Relaxed structures from a DFT study of interstitial Cr in Si3N4 (P63/m)

They can include metastable forms and reference structures, such as a clean host or a free molecule. Learned potentials proposed many of the starting structures, and made any amorphous part.

A periodic cell (CrN48Si36, charge -3, atomic moments summing to 0.8 μB), relaxed in r2SCAN:
85
Lattice="3.8028 -6.5866 5.8122 -7.6055 0 5.8122 -3.8028 -6.5866 -5.8122" pbc="T T T"
N -2.796 -8.763 -2.185
N -6.169 -6.35 -2.154
N -2.635 -4.62 -2.184
N -1.077 -11.017 -0.73
Si -3.614 -9.255 -0.74
N -5.208 -8.594 -0.75
N -9.038 -6.795 -0.72
N -1.481 -6.768 -0.724
Si -6.207 -5.424 -0.651
Si -1.718 -5.013 -0.749
N -4.903 -4.299 -0.708
N -1.415 -1.898 -0.729
Si -0.287 -10.47 0.71
N -2.835 -8.751 0.731
N -0.061 -8.754 0.744
N -7.623 -8.726 0.729
Si -6.006 -8.115 0.738
Si -9.024 -7.729 0.733
Si -1.436 -7.716 0.725
N -5.934 -6.398 0.729
N -2.514 -4.595 0.738
Si -4.063 -3.838 0.733
N -3.837 -2.132 0.707
Si -2.239 -1.486 0.72
N -0.013 -4.398 2.137
Si -2.462 -12.002 2.197
Si -5.434 -11.653 2.187
N -3.846 -10.994 2.196
N -1.114 -10.932 2.162
Si -3.668 -9.266 2.191
N -5.275 -8.709 2.155
N -9.084 -6.778 2.183
N -1.473 -6.765 2.178
Si -9.33 -5.026 2.192
Si -1.624 -5.036 2.161
N -7.779 -4.384 2.198
N -4.821 -4.263 2.181
Si -7.457 -2.74 2.201
Si 0.199 -2.673 2.171
N -1.393 -1.95 2.169
Si -5.688 -5.771 2.427
N -6.28 -11.298 3.643
Si -7.839 -10.56 3.634
Si -0.338 -10.419 3.63
N -7.619 -8.909 3.649
N -2.815 -8.832 3.642
N -0.079 -8.717 3.632
Si 1.537 -8.082 3.625
Si -6.055 -7.917 3.637
Si -8.901 -7.792 3.635
Si -1.49 -7.713 3.632
N -4.628 -6.592 3.634
N 1.369 -6.352 3.603
Cr -7.549 -5.863 3.632
N -2.396 -4.524 3.623
Si -3.997 -3.846 3.634
N -6.628 -2.162 3.631
N -3.81 -2.127 3.622
Si -2.217 -1.49 3.633
Si -5.232 -1.15 3.633
Si -5.684 -5.775 4.842
N -7.786 -4.35 5.045
Si -5.433 -11.659 5.107
N -3.83 -11.023 5.12
Si -3.669 -9.288 5.1
N -5.285 -8.726 5.119
N -1.485 -6.768 5.086
Si 1.334 -5.432 5.073
Si -1.635 -5.04 5.084
N -0.033 -4.388 5.097
N -4.787 -4.283 5.104
Si -7.448 -2.716 5.066
N -6.354 -11.241 6.519
N -2.852 -8.753 6.548
Si -6.034 -8.136 6.534
Si -1.456 -7.732 6.535
N -5.991 -6.412 6.523
N -2.457 -4.611 6.547
N -6.626 -2.163 6.527
N 1.371 -6.356 6.55
Si -4.022 -3.853 6.551
Si -6.212 -5.436 7.912
N -5.245 -8.577 8.018
N -1.451 -6.79 7.985
N -4.838 -4.4 7.978

A periodic cell (CrN48Si36, charge -3, atomic moments summing to 2.4 μB), relaxed in r2SCAN:
85
Lattice="3.8028 -6.5866 5.8122 -7.6055 0 5.8122 -3.8028 -6.5866 -5.8122" pbc="T T T"
N -2.855 -8.802 -2.186
Si -1.44 -7.791 -2.168
N -6.151 -6.353 -2.157
N -2.63 -4.638 -2.185
N -1.087 -10.973 -0.739
Si -3.646 -9.283 -0.725
N -5.231 -8.622 -0.747
N -9.074 -6.792 -0.718
N -1.592 -6.796 -0.724
Si -6.179 -5.425 -0.656
Si -1.733 -5.034 -0.736
N -4.892 -4.282 -0.711
N -1.424 -1.897 -0.733
Si -0.298 -10.452 0.708
N -2.85 -8.783 0.74
N -7.631 -8.699 0.737
N -0.07 -8.736 0.737
Si -6.004 -8.116 0.745
Si -9.055 -7.732 0.737
Si -1.47 -7.728 0.728
N -5.829 -6.409 0.694
N -2.509 -4.593 0.741
Si -4.048 -3.821 0.727
N -3.842 -2.115 0.708
Si -2.243 -1.478 0.715
N -0.012 -4.422 2.13
Si -2.454 -12.003 2.198
Si -5.445 -11.648 2.196
N -3.849 -11.011 2.205
N -1.111 -10.925 2.163
Si -3.672 -9.288 2.203
N -5.277 -8.718 2.165
N -9.159 -6.791 2.2
N -1.493 -6.776 2.177
Si -9.359 -5.027 2.172
Si -1.626 -5.046 2.163
N -7.823 -4.378 2.168
N -4.774 -4.266 2.176
Si -7.482 -2.748 2.195
Si 0.17 -2.701 2.154
N -1.408 -1.961 2.163
Si -5.509 -5.842 2.394
N -6.291 -11.247 3.645
Si -7.844 -10.474 3.637
Si -0.327 -10.416 3.628
N -2.81 -8.86 3.648
N -0.079 -8.712 3.63
Si 1.533 -8.073 3.624
Si -6.032 -7.879 3.64
Si -1.505 -7.72 3.636
N -4.485 -6.607 3.643
N 1.384 -6.343 3.605
Cr -7.369 -5.79 3.579
N -2.381 -4.514 3.625
Si -3.979 -3.835 3.635
N -6.642 -2.183 3.628
N -3.82 -2.115 3.625
Si -2.221 -1.493 3.634
Si -5.255 -1.157 3.638
N -7.668 -8.801 3.652
Si -5.559 -5.824 4.862
N -7.814 -4.367 5.04
Si -5.442 -11.65 5.102
N -3.824 -11.044 5.121
Si -3.668 -9.306 5.107
N -5.285 -8.737 5.118
N -1.496 -6.774 5.089
Si 1.346 -5.423 5.071
Si -1.642 -5.049 5.088
N -0.039 -4.408 5.107
N -4.753 -4.277 5.109
Si -7.472 -2.738 5.061
N -6.375 -11.24 6.509
Si -6.036 -8.129 6.532
Si -1.47 -7.731 6.542
N -5.921 -6.409 6.545
N 1.391 -6.347 6.547
N -6.64 -2.187 6.52
N -2.857 -8.762 6.554
N -2.456 -4.604 6.554
Si -4.013 -3.83 6.556
Si -6.185 -5.426 7.918
N -5.26 -8.575 8.02
N -1.479 -6.788 7.996
N -4.837 -4.351 7.987

A periodic cell (CrN48Si36, charge -1, atomic moments summing to 2.7 μB), relaxed in r2SCAN:
85
Lattice="3.8028 -6.5866 5.8122 -7.6055 0 5.8122 -3.8028 -6.5866 -5.8122" pbc="T T T"
N -2.788 -8.771 -2.176
N -6.2 -6.376 -2.176
N -2.421 -4.619 -2.174
N -1.053 -10.973 -0.689
Si -3.6 -9.259 -0.726
N -5.179 -8.544 -0.733
N -8.971 -6.781 -0.686
N -1.42 -6.802 -0.729
Si -6.221 -5.429 -0.729
Si -1.588 -5.075 -0.726
N -4.811 -4.418 -0.731
N -1.383 -2.012 -0.691
Si -0.218 -10.501 0.742
N -7.605 -8.778 0.721
N -2.795 -8.759 0.725
N -0.005 -8.79 0.719
Si -6.017 -8.103 0.718
Si -8.981 -7.74 0.742
Si -1.385 -7.749 0.721
N -6.186 -6.376 0.722
N -2.426 -4.634 0.725
Si -4.005 -3.919 0.718
N -3.792 -2.207 0.712
Si -2.208 -1.527 0.74
Si -2.438 -12.012 2.189
N -3.831 -10.986 2.175
N -1.027 -10.992 2.197
Si -3.605 -9.274 2.169
N -5.185 -8.559 2.167
N -9.003 -6.794 2.198
N -1.406 -6.801 2.168
Si -6.225 -5.42 2.167
Si -9.186 -5.066 2.191
Si -1.575 -5.076 2.168
N -7.6 -4.373 2.17
N -4.818 -4.407 2.168
N 0.021 -4.41 2.169
Si 0.209 -2.692 2.187
N -1.378 -1.982 2.196
Si -0.199 -10.492 3.636
N -7.611 -8.807 3.635
N -2.777 -8.772 3.609
N 0.026 -8.779 3.63
Si -6.026 -8.113 3.615
Si 1.64 -8.083 3.649
Si -8.985 -7.758 3.637
Si -1.367 -7.752 3.616
N -6.208 -6.384 3.607
N -2.423 -4.61 3.607
Si -4.011 -3.899 3.617
N -6.606 -2.174 3.647
N -3.822 -2.181 3.635
Si -2.226 -1.515 3.635
Si -5.221 -1.116 3.644
N -6.223 -11.222 3.658
Si -7.826 -10.547 3.653
N 1.367 -6.367 3.665
Si -5.385 -11.653 5.111
N -3.796 -10.974 5.087
Si -3.585 -9.263 5.064
N -5.174 -8.557 5.057
N -1.415 -6.792 5.059
Si -6.23 -5.437 5.062
Si 1.365 -5.425 5.111
Si -1.594 -5.063 5.064
N -7.606 -4.398 5.082
N -4.824 -4.415 5.059
N -0.011 -4.384 5.091
Si -7.397 -2.684 5.105
N -2.751 -8.789 6.497
Si -6.023 -8.11 6.507
Si -1.365 -7.752 6.507
N -6.241 -6.396 6.489
N -2.42 -4.577 6.493
Si -4.011 -3.906 6.51
N -6.235 -11.207 6.561
N 1.414 -6.385 6.558
N -6.584 -2.175 6.556
Si -3.583 -9.221 7.965
N -5.183 -8.54 7.962
N -1.365 -6.812 7.953
Si -6.184 -5.476 7.972
Si -1.645 -5.095 7.967
N -4.801 -4.415 7.968
Cr -3.803 -6.579 8.717

A periodic cell (CrN48Si36, charge +1, atomic moments summing to 4 μB), relaxed in r2SCAN:
85
Lattice="3.8028 -6.5866 5.8122 -7.6055 0 5.8122 -3.8028 -6.5866 -5.8122" pbc="T T T"
N -2.774 -8.773 -2.183
N -6.21 -6.388 -2.183
N -2.424 -4.603 -2.183
N -1.02 -10.995 -0.726
Si -3.588 -9.264 -0.73
N -5.174 -8.565 -0.728
N -9.01 -6.794 -0.726
N -1.409 -6.787 -0.728
Si -6.226 -5.438 -0.73
Si -1.593 -5.064 -0.729
N -4.827 -4.416 -0.728
N -1.378 -1.978 -0.726
Si -0.209 -10.499 0.73
N -7.608 -8.785 0.728
N -2.779 -8.761 0.721
N 0.001 -8.784 0.728
Si -6.012 -8.114 0.722
Si -8.987 -7.744 0.731
Si -1.379 -7.74 0.722
N -6.196 -6.39 0.721
N -2.432 -4.613 0.721
Si -4.018 -3.913 0.722
N -3.804 -2.195 0.729
Si -2.213 -1.522 0.73
Si -2.409 -12.025 2.178
Si -5.367 -11.621 2.162
N -3.784 -10.974 2.175
N -1.012 -11.008 2.178
Si -3.587 -9.254 2.171
N -5.182 -8.575 2.175
N -9.025 -6.795 2.178
N -1.396 -6.789 2.175
Si -6.218 -5.445 2.171
Si 1.339 -5.428 2.162
Si -9.205 -5.076 2.179
Si -1.603 -5.068 2.171
N -7.607 -4.412 2.175
N -4.832 -4.404 2.175
N -0.014 -4.381 2.175
Si -7.38 -2.717 2.162
Si 0.208 -2.665 2.178
N -1.372 -1.965 2.178
N -6.255 -11.233 3.623
Si -7.831 -10.46 3.642
Si -0.216 -10.51 3.633
N -7.604 -8.765 3.63
N -2.791 -8.756 3.626
N -0.019 -8.79 3.629
Si -6.006 -8.102 3.626
Si 1.564 -8.143 3.642
Si -8.993 -7.732 3.633
Si -1.394 -7.739 3.626
N -6.186 -6.383 3.626
N 1.452 -6.39 3.623
N -2.43 -4.625 3.627
Si -4.011 -3.926 3.626
N -3.789 -2.21 3.629
N -6.601 -2.14 3.623
Si -2.2 -1.523 3.633
Si -5.142 -1.163 3.642
Si -5.391 -11.654 5.091
N -3.804 -10.979 5.077
Si -3.593 -9.264 5.075
N -5.18 -8.565 5.08
N -1.405 -6.792 5.08
Si -6.224 -5.433 5.074
Si 1.38 -5.431 5.091
Si -1.59 -5.068 5.075
N -7.603 -4.392 5.077
N -4.824 -4.411 5.081
N 0.002 -4.396 5.076
Si -7.397 -2.681 5.091
N -6.229 -11.199 6.537
N -2.783 -8.769 6.531
Si -6.017 -8.11 6.526
Si -1.38 -7.746 6.525
N -6.201 -6.384 6.53
N 1.406 -6.385 6.536
N -2.424 -4.612 6.531
Si -4.012 -3.91 6.526
N -6.584 -2.18 6.536
N -5.153 -8.531 7.994
N -1.452 -6.787 7.993
N -4.808 -4.451 7.993
Cr -3.803 -6.588 8.717

A periodic cell (CrN48Si36, charge +3, atomic moments summing to 2.6 μB), relaxed in r2SCAN:
85
Lattice="3.8028 -6.5866 5.8122 -7.6055 0 5.8122 -3.8028 -6.5866 -5.8122" pbc="T T T"
N -2.755 -8.79 -2.184
N -6.236 -6.396 -2.185
N -2.418 -4.577 -2.183
N -1.01 -10.983 -0.709
Si -3.581 -9.265 -0.732
N -5.173 -8.575 -0.728
N -9.003 -6.81 -0.708
N -1.399 -6.781 -0.726
Si -6.232 -5.443 -0.732
Si -1.595 -5.057 -0.731
N -4.837 -4.411 -0.727
N -1.395 -1.973 -0.709
Si -0.2 -10.489 0.749
N -7.61 -8.806 0.746
N -2.769 -8.766 0.719
N 0.02 -8.777 0.746
Si -6.01 -8.12 0.723
Si -8.981 -7.758 0.75
Si -1.374 -7.734 0.724
N -6.207 -6.396 0.718
N -2.432 -4.602 0.72
Si -4.024 -3.913 0.724
N -3.82 -2.184 0.746
Si -2.227 -1.52 0.748
Si -5.356 -11.603 2.139
Si 1.316 -5.429 2.139
Si -7.367 -2.735 2.139
Si -2.401 -12.025 2.186
N -3.787 -10.979 2.182
N -1.014 -11.004 2.184
Si -3.58 -9.251 2.165
N -5.187 -8.6 2.175
N -9.02 -6.796 2.185
N -1.37 -6.781 2.178
Si -6.221 -5.451 2.164
Si -9.211 -5.084 2.188
Si -1.607 -5.063 2.166
N -7.612 -4.406 2.182
N -4.851 -4.387 2.176
N -0.007 -4.38 2.182
Si 0.204 -2.656 2.188
N -1.374 -1.967 2.183
N -6.339 -11.386 3.616
Si -0.222 -10.513 3.639
N -7.599 -8.771 3.623
N -2.789 -8.76 3.62
N -0.016 -8.785 3.622
Si -6 -8.094 3.616
Si -8.99 -7.727 3.64
Si -1.401 -7.739 3.618
N -6.191 -6.382 3.62
N 1.618 -6.387 3.616
N -2.429 -4.624 3.621
Si -4.008 -3.934 3.617
N -3.796 -2.212 3.622
N -6.69 -1.992 3.616
Si -2.196 -1.527 3.639
Si -7.843 -10.442 3.666
Si 1.553 -8.161 3.665
Si -5.119 -1.162 3.666
Si -5.388 -11.683 5.118
N -3.822 -10.987 5.059
Si -3.603 -9.275 5.055
N -5.185 -8.571 5.073
N -1.396 -6.794 5.074
Si -6.23 -5.42 5.055
Si 1.402 -5.414 5.117
Si -1.576 -5.071 5.056
N -7.601 -4.372 5.058
N -4.828 -4.402 5.073
N 0.016 -4.406 5.059
Si -7.422 -2.667 5.118
N -6.223 -11.193 6.544
N -2.793 -8.781 6.513
Si -6.02 -8.08 6.5
Si -1.402 -7.763 6.5
N -6.207 -6.367 6.512
N 1.395 -6.383 6.543
N -2.408 -4.618 6.514
Si -3.986 -3.924 6.5
N -6.581 -2.188 6.544
N -5.069 -8.377 8.002
N -1.619 -6.79 8.002
N -4.718 -4.6 8.002
Cr -3.803 -6.588 8.719

A periodic cell (CrN48Si36, charge +1, atomic moments summing to 4 μB), relaxed in r2SCAN:
85
Lattice="3.8028 -6.5866 5.8122 -7.6055 0 5.8122 -3.8028 -6.5866 -5.8122" pbc="T T T"
N -2.789 -8.747 -2.187
N -6.195 -6.383 -2.186
N -2.442 -4.614 -2.187
N -1.026 -10.99 -0.733
Si -3.597 -9.258 -0.742
N -5.186 -8.56 -0.736
N -9.019 -6.786 -0.733
N -1.412 -6.783 -0.735
Si -6.233 -5.427 -0.741
Si -1.597 -5.058 -0.741
N -4.831 -4.406 -0.735
N -1.382 -1.97 -0.733
Si -0.218 -10.497 0.719
N -7.616 -8.781 0.724
N -2.79 -8.753 0.72
N -0.002 -8.777 0.727
Si -6.033 -8.113 0.705
Si -8.995 -7.733 0.719
Si -1.373 -7.741 0.705
N -6.201 -6.378 0.721
N -2.437 -4.612 0.72
Si -4.023 -3.893 0.706
N -3.812 -2.188 0.725
Si -2.215 -1.516 0.719
Cr -3.808 -6.581 2.137
Si -2.421 -12.028 2.171
Si -5.408 -11.662 2.18
N -3.812 -10.998 2.175
N -1.036 -10.984 2.171
Si -3.574 -9.304 2.177
N -5.14 -8.49 2.173
N -9.007 -6.782 2.171
N -1.492 -6.777 2.175
Si -6.283 -5.425 2.177
Si 1.391 -5.428 2.18
Si -9.217 -5.06 2.172
Si -1.569 -5.014 2.176
N -4.797 -4.478 2.178
N -7.629 -4.372 2.177
N 0.017 -4.378 2.175
Si -7.408 -2.657 2.178
Si 0.212 -2.658 2.172
N -1.385 -1.983 2.171
N -6.229 -11.183 3.628
Si -7.82 -10.496 3.63
Si -0.22 -10.495 3.622
N -7.612 -8.778 3.622
N -2.791 -8.76 3.632
N -0.005 -8.776 3.624
Si -6.029 -8.105 3.642
Si 1.588 -8.099 3.63
Si -8.992 -7.733 3.622
Si -1.374 -7.739 3.645
N -6.206 -6.38 3.634
N 1.388 -6.377 3.629
N -2.429 -4.601 3.634
Si -4.021 -3.896 3.648
N -6.586 -2.184 3.628
N -3.813 -2.189 3.625
Si -2.216 -1.519 3.621
Si -5.196 -1.149 3.63
Si -5.402 -11.649 5.081
N -3.809 -10.976 5.082
Si -3.601 -9.263 5.09
N -5.181 -8.549 5.086
N -1.423 -6.783 5.087
Si -6.237 -5.425 5.093
Si 1.378 -5.428 5.081
Si -1.591 -5.056 5.092
N -7.614 -4.385 5.082
N -4.826 -4.416 5.084
N -0.001 -4.385 5.083
Si -7.402 -2.668 5.081
N -6.241 -11.197 6.531
N -2.784 -8.77 6.538
Si -6.016 -8.099 6.538
Si -1.393 -7.736 6.538
N -6.216 -6.377 6.541
N 1.407 -6.381 6.53
N -2.426 -4.597 6.541
Si -4.019 -3.912 6.539
N -6.591 -2.167 6.531
N -5.184 -8.542 7.99
N -1.427 -6.793 7.989
N -4.817 -4.413 7.99

A periodic cell (CrN48Si36, atomic moments summing to 3.3 μB), relaxed in r2SCAN:
85
Lattice="3.8028 -6.5866 5.8122 -7.6055 0 5.8122 -3.8028 -6.5866 -5.8122" pbc="T T T"
N -2.746 -8.733 -2.187
N -6.143 -6.366 -2.179
N -2.392 -4.593 -2.196
N -1.249 -6.751 -0.837
Si -1.529 -5.06 -0.767
N -0.989 -10.956 -0.728
Si -3.556 -9.263 -0.739
N -5.158 -8.57 -0.735
N -8.984 -6.769 -0.736
Si -6.192 -5.411 -0.734
N -4.787 -4.385 -0.727
N -1.343 -1.962 -0.722
Si -0.189 -10.435 0.723
N -7.588 -8.77 0.711
N -2.795 -8.737 0.728
N -0.001 -8.719 0.729
Si -5.998 -8.129 0.725
Si -8.965 -7.724 0.702
Si -1.38 -7.602 0.726
Cr -3.552 -6.614 0.731
N -6.112 -6.377 0.725
N -2.413 -4.67 0.726
Si -3.982 -3.864 0.728
N -3.763 -2.165 0.738
Si -2.17 -1.492 0.726
N -8.986 -6.774 2.132
Si -2.374 -12 2.179
Si -5.361 -11.638 2.189
N -3.764 -10.977 2.196
N -0.988 -10.961 2.177
Si -3.555 -9.264 2.192
N -5.153 -8.569 2.182
Si -6.189 -5.413 2.188
Si 1.42 -5.414 2.182
Si -9.171 -5.052 2.163
Si -1.529 -5.059 2.222
N -7.573 -4.383 2.177
N -4.788 -4.38 2.182
N 0.045 -4.359 2.177
Si -7.372 -2.662 2.182
Si 0.25 -2.647 2.175
N -1.345 -1.96 2.175
N -1.261 -6.752 2.293
N -6.197 -11.185 3.635
Si -7.78 -10.481 3.629
Si -0.17 -10.476 3.627
N -7.56 -8.773 3.6
N -2.748 -8.744 3.646
Si -5.978 -8.095 3.636
Si 1.631 -8.088 3.635
Si -8.927 -7.724 3.584
N -6.129 -6.366 3.629
N 1.479 -6.363 3.637
Si -3.978 -3.888 3.642
N -6.559 -2.158 3.631
N -3.776 -2.172 3.63
Si -2.182 -1.509 3.627
Si -5.159 -1.136 3.633
N 0.048 -8.771 3.665
Si -1.325 -7.73 3.682
N -2.393 -4.586 3.651
Si -5.37 -11.63 5.088
N -3.77 -10.965 5.097
Si -3.562 -9.243 5.095
N -5.151 -8.545 5.094
N -1.385 -6.78 5.131
Si -6.186 -5.416 5.085
Si 1.431 -5.414 5.084
Si -1.557 -5.059 5.098
N -7.56 -4.363 5.084
N -4.785 -4.394 5.088
N 0.04 -4.39 5.077
Si -7.361 -2.653 5.084
N -6.208 -11.159 6.532
Si -6.001 -8.084 6.541
N -6.149 -6.355 6.541
N 1.462 -6.359 6.539
N -2.389 -4.591 6.549
Si -3.98 -3.903 6.541
N -6.558 -2.154 6.53
N -2.75 -8.756 6.551
Si -1.357 -7.724 6.564
N -5.153 -8.547 7.989
N -1.381 -6.774 8.005
N -4.786 -4.394 7.991

A periodic cell (CrN48Si36, atomic moments summing to 3.3 μB), relaxed in r2SCAN:
85
Lattice="3.8028 -6.5866 5.8122 -7.6055 0 5.8122 -3.8028 -6.5866 -5.8122" pbc="T T T"
N -2.803 -8.81 -2.19
Si -1.457 -7.651 -2.217
N -6.203 -6.383 -2.194
N -2.453 -4.664 -2.183
Cr -3.585 -6.69 -1.481
N -9.026 -6.786 -0.769
N -1.035 -10.98 -0.737
Si -3.587 -9.293 -0.722
N -5.167 -8.531 -0.742
N -1.388 -6.77 -0.663
Si -6.24 -5.432 -0.73
Si -1.574 -5.043 -0.697
N -4.823 -4.413 -0.736
N -1.387 -1.974 -0.74
Si -0.222 -10.491 0.715
N -7.602 -8.788 0.689
N -2.78 -8.78 0.737
N -0.004 -8.779 0.735
Si -6.022 -8.097 0.721
Si -8.972 -7.736 0.683
N -6.206 -6.375 0.721
N -2.428 -4.581 0.741
Si -4.021 -3.902 0.728
N -3.82 -2.187 0.715
Si -2.223 -1.521 0.713
Si -1.38 -7.741 0.758
N -8.927 -6.77 2.088
Si -9.197 -5.074 2.148
Si -2.437 -12.011 2.165
Si -5.415 -11.646 2.176
N -3.82 -10.978 2.18
N -1.035 -10.986 2.17
Si -3.608 -9.262 2.184
N -5.194 -8.552 2.175
N -1.436 -6.792 2.209
Si -6.244 -5.427 2.174
Si 1.383 -5.429 2.17
Si -1.599 -5.067 2.185
N -7.616 -4.376 2.175
N -4.834 -4.41 2.171
N -0.006 -4.403 2.162
Si -7.409 -2.667 2.172
Si 0.205 -2.689 2.157
N -1.386 -1.985 2.161
N -6.253 -11.176 3.621
Si -7.84 -10.454 3.623
Si -0.222 -10.479 3.617
N -2.797 -8.772 3.637
N -0.008 -8.771 3.63
N -7.658 -8.734 3.621
Si -6.052 -8.098 3.623
Si 1.584 -8.097 3.622
Si -1.403 -7.744 3.645
N -6.204 -6.37 3.627
N 1.409 -6.376 3.623
N -2.433 -4.606 3.637
Si -4.023 -3.915 3.623
N -6.597 -2.167 3.616
N -3.819 -2.198 3.61
Si -2.231 -1.532 3.608
Si -5.197 -1.15 3.608
Si -5.414 -11.65 5.068
N -3.819 -10.977 5.08
Si -3.617 -9.26 5.082
N -5.202 -8.558 5.071
N -1.429 -6.793 5.088
Si -6.227 -5.427 5.079
Si 1.381 -5.432 5.077
Si -1.607 -5.073 5.088
N -7.598 -4.37 5.078
N -4.828 -4.406 5.076
N -0.014 -4.413 5.097
Si -7.396 -2.656 5.072
N -6.247 -11.2 6.522
N -2.801 -8.759 6.53
Si -6.023 -8.102 6.529
Si -1.401 -7.738 6.533
N -6.189 -6.377 6.531
N 1.412 -6.381 6.53
N -2.44 -4.612 6.533
Si -4.022 -3.909 6.527
N -6.589 -2.162 6.524
N -5.192 -8.557 7.984
N -1.426 -6.784 7.977
N -4.833 -4.394 7.981

A periodic cell (CrN48Si36, atomic moments summing to 3.4 μB), relaxed in r2SCAN:
85
Lattice="3.8028 -6.5866 5.8122 -7.6055 0 5.8122 -3.8028 -6.5866 -5.8122" pbc="T T T"
N -2.776 -8.758 -2.187
N -6.21 -6.389 -2.189
N -2.44 -4.597 -2.188
N -1.019 -10.995 -0.738
Si -3.591 -9.265 -0.74
N -5.176 -8.556 -0.739
N -9.027 -6.792 -0.737
N -1.417 -6.777 -0.739
Si -6.241 -5.43 -0.742
Si -1.595 -5.05 -0.74
N -4.835 -4.412 -0.741
N -1.383 -1.961 -0.738
Si -0.226 -10.485 0.718
N -7.597 -8.776 0.724
N -2.758 -8.825 0.716
N -0.016 -8.764 0.724
Si -6.006 -8.085 0.705
Si -8.983 -7.733 0.719
Si -1.41 -7.731 0.705
N -6.276 -6.371 0.714
N -2.39 -4.548 0.716
Si -4.013 -3.931 0.705
N -3.817 -2.207 0.725
Si -2.221 -1.528 0.718
Si -2.421 -12.032 2.17
Si -5.407 -11.668 2.178
N -3.814 -11.004 2.175
N -1.027 -10.999 2.168
Si -3.567 -9.307 2.176
N -5.126 -8.477 2.176
N -9.025 -6.781 2.17
N -1.509 -6.775 2.178
Cr -3.807 -6.577 2.183
Si -6.289 -5.43 2.175
Si 1.395 -5.423 2.177
Si -9.222 -5.057 2.171
Si -1.57 -5.01 2.177
N -4.791 -4.494 2.176
N -7.635 -4.367 2.175
N 0.024 -4.376 2.176
Si -7.415 -2.656 2.177
Si 0.216 -2.656 2.172
N -1.376 -1.967 2.169
N -6.23 -11.194 3.626
Si -7.814 -10.49 3.628
Si -0.229 -10.486 3.622
N -7.596 -8.775 3.622
N -2.761 -8.829 3.639
N -0.017 -8.765 3.622
Si -6.007 -8.08 3.645
Si 1.578 -8.096 3.627
Si -8.981 -7.73 3.624
Si -1.413 -7.736 3.647
N -6.279 -6.366 3.639
N 1.4 -6.373 3.625
N -2.385 -4.548 3.64
Si -4.008 -3.931 3.646
N -6.595 -2.177 3.626
N -3.816 -2.207 3.622
Si -2.219 -1.53 3.623
Si -5.192 -1.16 3.629
Si -5.406 -11.654 5.082
N -3.818 -10.979 5.082
Si -3.602 -9.269 5.09
N -5.182 -8.553 5.093
N -1.416 -6.786 5.095
Si -6.239 -5.418 5.09
Si 1.383 -5.43 5.081
Si -1.585 -5.059 5.091
N -7.611 -4.375 5.082
N -4.829 -4.407 5.095
N 0.004 -4.392 5.082
Si -7.403 -2.662 5.081
N -6.246 -11.192 6.529
N -2.79 -8.77 6.541
Si -6.027 -8.095 6.536
Si -1.39 -7.747 6.538
N -6.213 -6.371 6.54
N 1.403 -6.387 6.528
N -2.424 -4.604 6.542
Si -4.011 -3.904 6.538
N -6.585 -2.165 6.529
N -5.193 -8.542 7.988
N -1.423 -6.8 7.99
N -4.813 -4.405 7.99

A periodic cell (CrN48Si36, charge -2, atomic moments summing to 3.1 μB), relaxed in r2SCAN:
85
Lattice="3.8028 -6.5866 5.8122 -7.6055 0 5.8122 -3.8028 -6.5866 -5.8122" pbc="T T T"
N -2.698 -8.724 -2.16
N -6.161 -6.369 -2.161
N -2.365 -4.533 -2.247
N -0.818 -6.795 -0.895
N -0.974 -10.984 -0.732
Si -3.522 -9.256 -0.71
N -5.161 -8.622 -0.737
N -8.981 -6.783 -0.732
Si -6.182 -5.395 -0.731
Si -1.767 -5.279 -0.703
N -4.762 -4.374 -0.699
N -1.334 -1.919 -0.714
Cr -3.672 -6.338 0.209
Si -1.544 -7.514 0.647
Si -0.209 -10.41 0.735
N -7.573 -8.778 0.699
Si -5.963 -8.136 0.726
Si -8.962 -7.742 0.707
N -6.066 -6.374 0.717
N -3.781 -2.106 0.744
Si -2.165 -1.493 0.737
N -2.655 -8.971 0.751
N -0.025 -8.718 0.751
Si -3.953 -3.805 0.782
N -2.341 -4.361 0.872
N -8.957 -6.785 2.133
Si -2.372 -12.007 2.191
Si -5.371 -11.653 2.199
N -3.778 -11.007 2.223
N -0.985 -10.988 2.197
Si -3.523 -9.298 2.182
N -5.114 -8.589 2.168
Si -6.16 -5.409 2.184
Si 1.409 -5.42 2.189
Si -9.166 -5.048 2.167
Si -1.548 -4.997 2.243
N -7.558 -4.396 2.155
N -4.816 -4.324 2.197
N 0.059 -4.342 2.24
Si -7.38 -2.673 2.189
Si 0.268 -2.633 2.203
N -1.312 -1.901 2.2
N -1.3 -6.712 2.265
N -7.51 -8.83 3.53
N -6.195 -11.22 3.645
Si -7.769 -10.512 3.626
Si -0.141 -10.478 3.626
N -2.747 -8.751 3.644
Si -5.95 -8.103 3.618
Si 1.629 -8.092 3.642
Si -8.841 -7.742 3.591
Si -1.335 -7.71 3.64
N -6.045 -6.375 3.592
N 1.464 -6.365 3.645
N -6.576 -2.183 3.65
N -3.781 -2.174 3.637
Si -2.181 -1.514 3.643
Si -5.18 -1.157 3.639
N 0.036 -8.759 3.665
N -2.419 -4.58 3.696
Si -4.01 -3.897 3.672
Si -5.371 -11.644 5.098
N -3.771 -10.962 5.1
Si -3.572 -9.235 5.095
N -5.159 -8.549 5.096
N -1.408 -6.771 5.112
Si -6.326 -5.467 5.082
Si 1.427 -5.413 5.091
Si -1.565 -5.047 5.112
N -7.676 -4.407 5.113
N -4.856 -4.398 5.1
N 0.031 -4.395 5.085
Si -7.404 -2.726 5.102
N -6.213 -11.173 6.527
N -2.76 -8.75 6.55
Si -6.044 -8.089 6.548
Si -1.379 -7.707 6.55
N 1.454 -6.352 6.549
Si -4.011 -3.917 6.535
N -6.559 -2.171 6.536
N -6.127 -6.361 6.564
N -2.407 -4.606 6.565
N -5.151 -8.54 7.992
N -1.419 -6.787 8.009
N -4.787 -4.409 8
